Relaxed structures: In5GaSbPAs4

In In5GaSbPAs4, every Ga atom was replaced by B or Al. Each began in the structure of In5GaSbPAs4, and the atoms and the lattice relaxed within its symmetry.

In5GaSbPAs4 (Pm), relaxed in PBEsol (SIESTA):
{"group": "Pm", "cell": {"a": 7.477, "b": 4.296, "c": 10.571, "beta": 90.07}, "sites": [["As", "1a", 0.6631, 0, 0.6721], ["As", "1a", 0.9974, 0, 0.0061], ["As", "1b", 0.5001, 0.5, 0.0154], ["As", "1b", 0.8161, 0.5, 0.3302], ["Ga", "1b", 0.4968, 0.5, 0.25], ["In", "1a", 0.0049, 0, 0.2566], ["In", "1a", 0.3509, 0, 0.5594], ["In", "1a", 0.6622, 0, 0.9241], ["In", "1b", 0.1696, 0.5, 0.9272], ["In", "1b", 0.8192, 0.5, 0.5802], ["P", "1a", 0.3494, 0, 0.3167], ["Sb", "1b", 0.1702, 0.5, 0.6621]]}

In5BSbPAs4 (Pm), unstable to distortion according to a learned potential, relaxed in PBEsol (SIESTA):
{"group": "Pm", "cell": {"a": 7.344, "b": 4.165, "c": 10.348, "beta": 90.77}, "sites": [["As", "1a", 0.0009, 0, 0.0053], ["As", "1a", 0.6558, 0, 0.6841], ["As", "1b", 0.499, 0.5, 0.0429], ["As", "1b", 0.7825, 0.5, 0.3227], ["B", "1b", 0.5054, 0.5, 0.2459], ["In", "1a", 0.0061, 0, 0.2589], ["In", "1a", 0.3596, 0, 0.5446], ["In", "1a", 0.6582, 0, 0.9394], ["In", "1b", 0.1776, 0.5, 0.9245], ["In", "1b", 0.8075, 0.5, 0.5787], ["P", "1a", 0.3782, 0, 0.3001], ["Sb", "1b", 0.1692, 0.5, 0.6528]]}

In5AlSbPAs4 (Pm), relaxed in PBEsol (SIESTA):
{"group": "Pm", "cell": {"a": 7.469, "b": 4.293, "c": 10.566, "beta": 90.03}, "sites": [["Al", "1b", 0.4955, 0.5, 0.2511], ["As", "1a", 0.6632, 0, 0.6721], ["As", "1a", 0.9974, 0, 0.0056], ["As", "1b", 0.5007, 0.5, 0.0168], ["As", "1b", 0.815, 0.5, 0.3299], ["In", "1a", 0.0041, 0, 0.2561], ["In", "1a", 0.3511, 0, 0.5588], ["In", "1a", 0.6616, 0, 0.9241], ["In", "1b", 0.1707, 0.5, 0.9275], ["In", "1b", 0.8198, 0.5, 0.5802], ["P", "1a", 0.35, 0, 0.3154], ["Sb", "1b", 0.1708, 0.5, 0.6623]]}
